Relaxed structures: Xe

The crystal structure of Xe was changed from fcc to hcp, Cmce or bcc. The composition was held, and the atoms and the lattice relaxed within each structure's symmetry.

Xe (P63/mmc), relaxed in r2SCAN+rVV10 (VASP):
{"group": "P6_3/mmc", "cell": {"a": 4.328, "c": 7.069}, "sites": [["Xe", "2c", "1/3", "2/3", 0.25]]}

Xe (Fmmm), unstable to distortion according to a learned potential, relaxed in LDA (GPAW):
{"group": "Fmmm", "cell": {"a": 4.146, "b": 7.019, "c": 15.081}, "sites": [["Xe", "8i", 0, 0, 0.1339]]}

Xe (Fmmm), unstable to distortion according to a learned potential, relaxed in r2SCAN+rVV10 (VASP):
{"group": "Fmmm", "cell": {"a": 4.379, "b": 7.372, "c": 15.817}, "sites": [["Xe", "8i", 0, 0, 0.134]]}

Xe (Im-3m), unstable to distortion according to a learned potential, relaxed in LDA (GPAW):
{"group": "Im-3m", "cell": {"a": 4.669}, "sites": [["Xe", "2a", 0, 0, 0]]}

Xe (Im-3m), unstable to distortion according to a learned potential, relaxed in r2SCAN+rVV10 (VASP):
{"group": "Im-3m", "cell": {"a": 4.899}, "sites": [["Xe", "2a", 0, 0, 0]]}
